Relaxed structures: Ge15SbS2Se12Te2

A second Sb atom was put on Ge sites at different distances from the first, in Sb-doped Ge8SSe6Te. All runs used one cell of 32 atoms, in which the atoms and the lattice relaxed.

Ge15SbS2Se12Te2 (Cm), relaxed in r2SCAN+rVV10:
{"group": "Cm", "cell": {"a": 22.271, "b": 7.652, "c": 9.0, "beta": 90.04}, "sites": [["Ge", "2a", 0.0603, 0.5, 0.1827], ["Ge", "2a", 0.061, 0, 0.183], ["Ge", "2a", 0.0615, 0.5, 0.6973], ["Ge", "2a", 0.0628, 0, 0.6999], ["Ge", "2a", 0.3147, 0, 0.0296], ["Ge", "2a", 0.3163, 0, 0.5576], ["Ge", "2a", 0.3166, 0.5, 0.5529], ["Ge", "4b", 0.1812, 0.2494, 0.9533], ["Ge", "4b", 0.1836, 0.2485, 0.446], ["Ge", "4b", 0.4422, 0.2497, 0.803], ["Ge", "4b", 0.4431, 0.2511, 0.3094], ["S", "4b", 0.0749, 0.25, 0.0108], ["Sb", "2a", 0.3057, 0.5, 0.0286], ["Se", "2a", 0.1719, 0.5, 0.2576], ["Se", "2a", 0.1731, 0.5, 0.7637], ["Se", "2a", 0.1732, 0, 0.2555], ["Se", "2a", 0.175, 0, 0.7618], ["Se", "2a", 0.4281, 0, 0.9918], ["Se", "2a", 0.4288, 0, 0.4978], ["Se", "2a", 0.4293, 0.5, 0.498], ["Se", "2a", 0.4299, 0.5, 0.9909], ["Se", "4b", 0.0724, 0.2492, 0.5089], ["Se", "4b", 0.3282, 0.2521, 0.7434], ["Te", "4b", 0.3204, 0.2427, 0.2509]]}

Ge15SbS2Se12Te2 (Cm), relaxed in rVV10:
{"group": "Cm", "cell": {"a": 22.886, "b": 7.939, "c": 8.926, "beta": 90.22}, "sites": [["Ge", "2a", 0.0612, 0, 0.8244], ["Ge", "2a", 0.0618, 0.5, 0.8247], ["Ge", "2a", 0.0629, 0, 0.3062], ["Ge", "2a", 0.0637, 0.5, 0.3039], ["Ge", "2a", 0.3146, 0.5, 0.9674], ["Ge", "2a", 0.3164, 0.5, 0.4323], ["Ge", "2a", 0.3174, 0, 0.4386], ["Ge", "4b", 0.1809, 0.2505, 0.0539], ["Ge", "4b", 0.1815, 0.2517, 0.5587], ["Ge", "4b", 0.4421, 0.249, 0.6882], ["Ge", "4b", 0.4431, 0.2495, 0.1889], ["S", "4b", 0.0745, 0.2496, 0.002], ["Sb", "2a", 0.3051, 0, 0.9628], ["Se", "2a", 0.1728, 0, 0.7536], ["Se", "2a", 0.1742, 0.5, 0.7563], ["Se", "2a", 0.1753, 0, 0.2505], ["Se", "2a", 0.1766, 0.5, 0.2515], ["Se", "2a", 0.4288, 0.5, 0.9955], ["Se", "2a", 0.4288, 0.5, 0.4934], ["Se", "2a", 0.4296, 0, 0.4932], ["Se", "2a", 0.4305, 0, 0.9954], ["Se", "4b", 0.0701, 0.2508, 0.5019], ["Se", "4b", 0.3287, 0.2478, 0.2429], ["Te", "4b", 0.3193, 0.2582, 0.7386]]}

Ge7SbSSe6Te (P1), close pair, relaxed in r2SCAN+rVV10:
32
Lattice="-0.0116 -7.7374 -0.0876 8.7628 0.0141 -0.0951 -0.1152 3.9918 11.5443" pbc="T T T"
Sb 0.111 -5.573 1.224
Ge 0.207 -1.772 1.523
Te 2.179 0.111 1.483
Ge 4.823 -5.702 1.581
Te 2.163 -3.688 1.567
Ge 4.876 -1.771 1.582
Se 6.544 -3.78 1.81
Se 6.521 0.134 1.87
Se 4.34 -5.72 4.058
Se 0 -1.845 4.057
Se 4.308 -1.845 4.065
Ge 2.619 0.109 4.231
Se -0.006 -5.681 4.308
Ge 2.632 -3.801 4.307
Ge 7.072 -3.771 4.353
Ge 7.148 0.11 4.504
Ge 1.368 1.941 6.909
Ge 1.465 -1.899 7.009
Ge 6.052 -1.867 7.079
S 8.684 -0.019 7.103
Se 4.367 -3.812 7.343
S 8.662 -3.825 7.321
Ge 6.077 1.975 7.267
Se 4.351 0.057 7.366
Se 2.057 -1.865 9.538
Se 6.587 -1.972 9.607
Se 2.116 1.949 9.608
Ge 8.332 -3.907 9.705
Ge 3.752 -3.885 9.818
Ge 3.797 0.048 9.835
Se 6.55 1.975 9.792
Sb 8.42 -0.111 9.959

Ge7SbSSe6Te (P1), close pair, relaxed in rVV10:
32
Lattice="-0.0142 -8.034 -0.1696 8.684 0.0176 -0.1664 -0.2022 4.2623 11.9883" pbc="T T T"
Sb 0.172 -5.637 1.248
Te 2.258 0.241 1.445
Te 2.263 -3.683 1.504
Ge 4.809 -5.783 1.608
Ge 0.224 -1.706 1.584
Ge 4.887 -1.671 1.628
Se 6.566 -3.778 1.757
Se 6.576 0.286 1.812
Se 4.415 -5.838 4.152
Se 0.126 -1.807 4.183
Se 4.393 -1.794 4.187
Ge 2.66 -3.83 4.323
Ge 2.648 0.215 4.279
Se 0.112 -5.781 4.399
Ge 7.057 -3.809 4.356
Ge 7.16 0.231 4.56
S 8.422 0.004 7.241
Ge 1.31 -1.95 7.277
Ge 5.853 -1.937 7.325
Ge 1.244 2.021 7.285
Se 4.115 -3.958 7.47
S 8.377 -3.973 7.48
Se 4.09 0.074 7.527
Ge 5.88 2.063 7.543
Ge 8.116 -4.079 9.914
Se 6.289 -2.07 9.942
Se 1.867 -1.954 9.858
Ge 3.603 -4.079 10.034
Se 1.903 2.001 10.033
Ge 3.659 0.026 10.074
Sb 8.157 -0.147 10.242
Se 6.271 2.036 10.164

Ge7SbSSe6Te (P1), middle pair, relaxed in r2SCAN+rVV10:
32
Lattice="0.0002 -7.7176 0.0247 8.8006 -0.0003 -0.0824 -0.1114 3.8233 11.396" pbc="T T T"
Sb 0.156 -5.845 1.121
Ge 4.873 -5.826 1.54
Te 2.175 -3.874 1.539
Ge 0.231 -1.974 1.459
Ge 4.897 -1.958 1.512
Te 2.174 -0.065 1.559
Se 6.579 -3.912 1.789
Se 6.583 -0.003 1.791
Se 4.385 -5.8 4.044
Se 4.335 -1.964 4.017
Se 0.022 -1.896 4.042
Ge 2.641 -3.907 4.268
Ge 2.682 0 4.299
Se 0.025 -5.893 4.376
Ge 7.068 -0.015 4.355
Sb 7.154 -3.923 4.525
Ge 1.449 1.906 7.034
Ge 1.512 -1.92 7.073
Ge 6.041 -1.936 7.107
Ge 6.082 1.919 7.191
Se 4.356 -3.883 7.327
Se 4.363 0.007 7.302
S -0.052 -3.822 7.387
S -0.054 -0.039 7.422
Se 2.141 -1.939 9.552
Se 6.601 -1.927 9.58
Se 2.108 1.933 9.596
Ge 8.327 -0.024 9.746
Se 6.607 1.935 9.663
Ge 3.822 -3.882 9.812
Ge 8.335 -3.805 9.755
Ge 3.813 0.02 9.795

Ge7SbSSe6Te (P1), middle pair, relaxed in rVV10:
32
Lattice="-0.0025 -7.9863 0.0148 8.7697 0.0028 -0.0389 -0.0506 3.9718 11.6876" pbc="T T T"
Sb 0.256 -6.02 1.19
Ge 0.286 -2.025 1.507
Ge 4.983 -2.01 1.537
Ge 4.927 -6.021 1.584
Te 2.294 -3.981 1.568
Te 2.298 -0.066 1.573
Se 6.686 -4.042 1.785
Se 6.682 0.004 1.846
Se 4.461 -2.025 4.134
Se 4.499 -5.992 4.168
Se 0.13 -1.964 4.17
Se 0.113 -6.063 4.424
Ge 2.717 -4.024 4.383
Ge 2.767 -0.007 4.395
Ge 7.099 -0.001 4.494
Sb 7.168 -4.049 4.615
Ge 1.486 -1.985 7.311
Ge 6.018 -1.997 7.344
Ge 1.451 1.98 7.316
Se 4.276 0.017 7.443
Ge 6.056 1.992 7.414
Se 4.274 -4.013 7.462
S 8.657 -3.959 7.579
S 8.651 -0.024 7.561
Se 2.085 -1.991 9.853
Se 6.471 -1.987 9.916
Se 2.045 2.004 9.918
Ge 3.816 -4.007 10.028
Ge 3.815 0.026 10.016
Ge 8.256 -0.019 10.03
Se 6.494 2.008 9.997
Ge 8.251 -3.949 10.057

Ge7SbSSe6Te (P1), far pair, relaxed in r2SCAN+rVV10:
32
Lattice="0.0022 -7.6152 -0.0054 9.0314 -0.0026 -0.0726 -0.0942 3.8156 11.1511" pbc="T T T"
Sb 0.141 -5.709 1.278
Ge 0.222 -1.875 1.429
Ge 4.901 -5.707 1.458
Ge 4.881 -1.863 1.455
Te 2.258 -0.04 1.532
Te 2.201 -3.767 1.574
Se 6.63 0.009 1.644
Se 6.632 -3.804 1.653
Se 8.884 -5.716 3.927
Se 8.906 -1.896 3.888
Se 4.463 -5.713 3.991
Se 4.447 -1.901 3.992
Ge 7.19 -3.791 4.172
Ge 7.179 -0.016 4.18
Ge 2.765 -3.821 4.308
Ge 2.744 0.01 4.27
Ge 1.608 -1.889 6.894
Ge 6.272 -1.926 6.861
Ge 1.61 1.9 6.909
Ge 6.289 1.927 6.887
Se 4.569 0.004 7.111
S 0.058 -3.804 7.237
Se 4.547 -3.812 7.153
S 0.051 0.003 7.231
Se 2.268 -1.926 9.416
Se 6.862 -1.902 9.365
Se 2.244 1.937 9.441
Se 6.835 1.887 9.4
Ge 8.608 -3.833 9.545
Ge 8.597 0.001 9.542
Ge 4.032 -3.812 9.653
Sb 4.138 0.01 9.772

Ge7SbSSe6Te (P1), far pair, relaxed in rVV10:
32
Lattice="-0.0079 -7.8805 -0.003 9.062 0.0092 0.0251 0.0333 3.9448 11.4185" pbc="T T T"
Sb 0.298 -5.939 1.282
Ge 5.063 -5.908 1.539
Ge 0.311 -1.962 1.478
Ge 5.093 -1.965 1.52
Te 2.353 -3.885 1.641
Te 2.384 -0.057 1.595
Se 6.833 -3.943 1.777
Se 6.845 0.024 1.754
Se 0.006 -5.909 4.1
Se 4.597 -5.907 4.134
Se 0.019 -1.962 4.082
Se 4.596 -1.955 4.13
Ge 7.337 -3.919 4.381
Ge 2.852 0.018 4.408
Ge 7.325 0.011 4.374
Ge 2.877 -3.936 4.455
Ge 1.609 -1.972 7.096
Ge 6.307 -1.983 7.112
Ge 1.603 1.959 7.09
Ge 6.338 1.992 7.132
Se 4.544 -3.939 7.335
Se 4.558 0.013 7.307
S 9.074 -3.934 7.424
S 0.021 -0.005 7.393
Se 2.236 -2.001 9.688
Se 6.825 -1.951 9.701
Se 2.215 2.017 9.705
Se 6.814 1.964 9.732
Ge 4.058 -3.943 9.903
Ge 8.607 -3.93 9.867
Ge 8.618 0.013 9.859
Sb 4.123 0.059 10.031

Ge8SSe6Te (Cm), relaxed in r2SCAN+rVV10:
{"group": "Cm", "cell": {"a": 22.08, "b": 7.665, "c": 9.045, "beta": 90.31}, "sites": [["Ge", "2a", 0.0606, 0.5, 0.8191], ["Ge", "2a", 0.0606, 0, 0.8191], ["Ge", "2a", 0.0614, 0, 0.303], ["Ge", "2a", 0.0614, 0.5, 0.303], ["Ge", "2a", 0.314, 0, 0.9626], ["Ge", "2a", 0.314, 0.5, 0.9627], ["Ge", "2a", 0.3161, 0.5, 0.4423], ["Ge", "2a", 0.3162, 0, 0.4424], ["Ge", "4b", 0.1825, 0.25, 0.0506], ["Ge", "4b", 0.1846, 0.25, 0.5586], ["Ge", "4b", 0.4394, 0.25, 0.1963], ["Ge", "4b", 0.4427, 0.25, 0.6864], ["S", "4b", 0.0757, 0.25, 0.9895], ["Se", "2a", 0.1724, 0.5, 0.7454], ["Se", "2a", 0.1724, 0, 0.7454], ["Se", "2a", 0.1737, 0, 0.2388], ["Se", "2a", 0.1737, 0.5, 0.2388], ["Se", "2a", 0.4278, 0.5, 0.0092], ["Se", "2a", 0.4278, 0, 0.0092], ["Se", "2a", 0.4295, 0.5, 0.5], ["Se", "2a", 0.4295, 0, 0.5], ["Se", "4b", 0.0727, 0.25, 0.4906], ["Se", "4b", 0.3259, 0.25, 0.2558], ["Te", "4b", 0.321, 0.25, 0.7519]]}

Ge8SSe6Te (Cm), relaxed in rVV10:
{"group": "Cm", "cell": {"a": 22.685, "b": 7.958, "c": 8.951, "beta": 90.45}, "sites": [["Ge", "2a", 0.0624, 0, 0.8236], ["Ge", "2a", 0.0624, 0.5, 0.8236], ["Ge", "2a", 0.0628, 0.5, 0.3058], ["Ge", "2a", 0.0628, 0, 0.3058], ["Ge", "2a", 0.3152, 0, 0.9599], ["Ge", "2a", 0.3152, 0.5, 0.9598], ["Ge", "2a", 0.3171, 0, 0.4363], ["Ge", "2a", 0.3172, 0.5, 0.4365], ["Ge", "4b", 0.1816, 0.25, 0.0559], ["Ge", "4b", 0.1824, 0.25, 0.5608], ["Ge", "4b", 0.4388, 0.25, 0.1907], ["Ge", "4b", 0.4409, 0.25, 0.6846], ["S", "4b", 0.0749, 0.25, 0.0004], ["Se", "2a", 0.1742, 0, 0.7552], ["Se", "2a", 0.1742, 0.5, 0.7553], ["Se", "2a", 0.1758, 0.5, 0.2514], ["Se", "2a", 0.1759, 0, 0.2514], ["Se", "2a", 0.4293, 0, 0.997], ["Se", "2a", 0.4293, 0.5, 0.997], ["Se", "2a", 0.4303, 0, 0.4915], ["Se", "2a", 0.4303, 0.5, 0.4916], ["Se", "4b", 0.0701, 0.25, 0.5007], ["Se", "4b", 0.3251, 0.2501, 0.2438], ["Te", "4b", 0.319, 0.2499, 0.7422]]}
